Relaxed structures: InGa4P2As3

A uniaxial stress strained InGa4P2As3 along [010]. Positive strain is tensile. Indices refer to the conventional cell of the ordered crystal (Imm2). The atoms and the rest of the lattice relaxed, so that the only stress is the imposed one.

InGa4P2As3 (Imm2), relaxed in HSE06 (VASP):
{"group": "Imm2", "cell": {"a": 4.001, "b": 20.094, "c": 5.659}, "sites": [["As", "2a", 0, 0, 0.2201], ["As", "4d", 0, 0.3909, 0.2575], ["Ga", "4d", 0, 0.1063, 0.0064], ["Ga", "4d", 0, 0.2943, 0.9922], ["In", "2b", 0, 0.5, 0.0073], ["P", "4d", 0, 0.2017, 0.2551]]}

InGa4P2As3 (Imm2), -1% uniaxial strain along [010], relaxed in HSE06 (VASP):
{"group": "Imm2", "cell": {"a": 4.0, "b": 19.893, "c": 5.681}, "sites": [["As", "2a", 0, 0, 0.7792], ["As", "4d", 0, 0.3908, 0.7417], ["Ga", "4d", 0, 0.1063, 0.9942], ["Ga", "4d", 0, 0.2943, 0.0085], ["In", "2b", 0, 0.5, 0.9934], ["P", "4d", 0, 0.2017, 0.7443]]}

InGa4P2As3 (Imm2), -1% uniaxial strain along [010], relaxed in PBEsol (VASP):
{"group": "Imm2", "cell": {"a": 3.991, "b": 19.839, "c": 5.669}, "sites": [["As", "2a", 0, 0, 0.2199], ["As", "4d", 0, 0.3904, 0.2584], ["Ga", "4d", 0, 0.1066, 0.0063], ["Ga", "4d", 0, 0.2939, 0.9906], ["In", "2b", 0, 0.5, 0.0075], ["P", "4d", 0, 0.2017, 0.2561]]}

InGa4P2As3 (Imm2), -1% uniaxial strain along [010], relaxed in r2SCAN (VASP):
{"group": "Imm2", "cell": {"a": 3.998, "b": 19.877, "c": 5.683}, "sites": [["As", "2a", 0, 0, 0.7807], ["As", "4d", 0, 0.3906, 0.7415], ["Ga", "4d", 0, 0.1065, 0.9941], ["Ga", "4d", 0, 0.2941, 0.0082], ["In", "2b", 0, 0.5, 0.9936], ["P", "4d", 0, 0.2016, 0.744]]}

InGa4P2As3 (Imm2), -2% uniaxial strain along [010], relaxed in HSE06 (VASP):
{"group": "Imm2", "cell": {"a": 4.005, "b": 19.692, "c": 5.715}, "sites": [["As", "2a", 0, 0, 0.7781], ["As", "4d", 0, 0.3908, 0.7408], ["Ga", "4d", 0, 0.1063, 0.9949], ["Ga", "4d", 0, 0.2944, 0.0092], ["In", "2b", 0, 0.5, 0.9946], ["P", "4d", 0, 0.2017, 0.7438]]}

InGa4P2As3 (Imm2), -2% uniaxial strain along [010], relaxed in PBEsol (VASP):
{"group": "Imm2", "cell": {"a": 3.992, "b": 19.639, "c": 5.695}, "sites": [["As", "2a", 0, 0, 0.7791], ["As", "4d", 0, 0.3903, 0.7408], ["Ga", "4d", 0, 0.1067, 0.9944], ["Ga", "4d", 0, 0.2939, 0.0102], ["In", "2b", 0, 0.5, 0.9935], ["P", "4d", 0, 0.2018, 0.7433]]}

InGa4P2As3 (Imm2), -2% uniaxial strain along [010], relaxed in r2SCAN (VASP):
{"group": "Imm2", "cell": {"a": 3.999, "b": 19.676, "c": 5.708}, "sites": [["As", "2a", 0, 0, 0.7798], ["As", "4d", 0, 0.3906, 0.7407], ["Ga", "4d", 0, 0.1065, 0.9948], ["Ga", "4d", 0, 0.2942, 0.0089], ["In", "2b", 0, 0.5, 0.9946], ["P", "4d", 0, 0.2016, 0.7434]]}

InGa4P2As3 (Imm2), -3% uniaxial strain along [010], relaxed in HSE06 (VASP):
{"group": "Imm2", "cell": {"a": 4.003, "b": 19.491, "c": 5.734}, "sites": [["As", "2a", 0, 0, 0.7773], ["As", "4d", 0, 0.3908, 0.74], ["Ga", "4d", 0, 0.1064, 0.9956], ["Ga", "4d", 0, 0.2944, 0.0098], ["In", "2b", 0, 0.5, 0.9954], ["P", "4d", 0, 0.2016, 0.7432]]}

InGa4P2As3 (Imm2), -3% uniaxial strain along [010], relaxed in PBEsol (VASP):
{"group": "Imm2", "cell": {"a": 3.993, "b": 19.438, "c": 5.722}, "sites": [["As", "2a", 0, 0, 0.7782], ["As", "4d", 0, 0.3902, 0.7399], ["Ga", "4d", 0, 0.1067, 0.9952], ["Ga", "4d", 0, 0.2939, 0.0109], ["In", "2b", 0, 0.5, 0.9945], ["P", "4d", 0, 0.2018, 0.7427]]}

InGa4P2As3 (Imm2), -3% uniaxial strain along [010], relaxed in r2SCAN (VASP):
{"group": "Imm2", "cell": {"a": 4.0, "b": 19.475, "c": 5.733}, "sites": [["As", "2a", 0, 0, 0.7785], ["As", "4d", 0, 0.3905, 0.7398], ["Ga", "4d", 0, 0.1065, 0.9954], ["Ga", "4d", 0, 0.2942, 0.0099], ["In", "2b", 0, 0.5, 0.9953], ["P", "4d", 0, 0.2016, 0.7431]]}

InGa4P2As3 (Imm2), -3% uniaxial strain along [010], other dimensions held, relaxed in HSE06 (VASP):
{"group": "Imm2", "cell": {"a": 4.001, "b": 19.491, "c": 5.66}, "sites": [["As", "2a", 0, 0, 0.2222], ["As", "4d", 0, 0.3906, 0.26], ["Ga", "4d", 0, 0.1064, 0.0044], ["Ga", "4d", 0, 0.2942, 0.9898], ["In", "2b", 0, 0.5, 0.0051], ["P", "4d", 0, 0.2016, 0.2572]]}

InGa4P2As3 (Imm2), -3% uniaxial strain along [010], other dimensions held, relaxed in PBEsol (VASP):
{"group": "Imm2", "cell": {"a": 3.99, "b": 19.438, "c": 5.643}, "sites": [["As", "2a", 0, 0, 0.2213], ["As", "4d", 0, 0.3901, 0.26], ["Ga", "4d", 0, 0.1067, 0.0049], ["Ga", "4d", 0, 0.2938, 0.9887], ["In", "2b", 0, 0.5, 0.0062], ["P", "4d", 0, 0.2017, 0.2577]]}

InGa4P2As3 (Imm2), -3% uniaxial strain along [010], other dimensions held, relaxed in r2SCAN (VASP):
{"group": "Imm2", "cell": {"a": 3.996, "b": 19.475, "c": 5.654}, "sites": [["As", "2a", 0, 0, 0.779], ["As", "4d", 0, 0.3904, 0.7399], ["Ga", "4d", 0, 0.1065, 0.9954], ["Ga", "4d", 0, 0.294, 0.0102], ["In", "2b", 0, 0.5, 0.9947], ["P", "4d", 0, 0.2016, 0.7426]]}
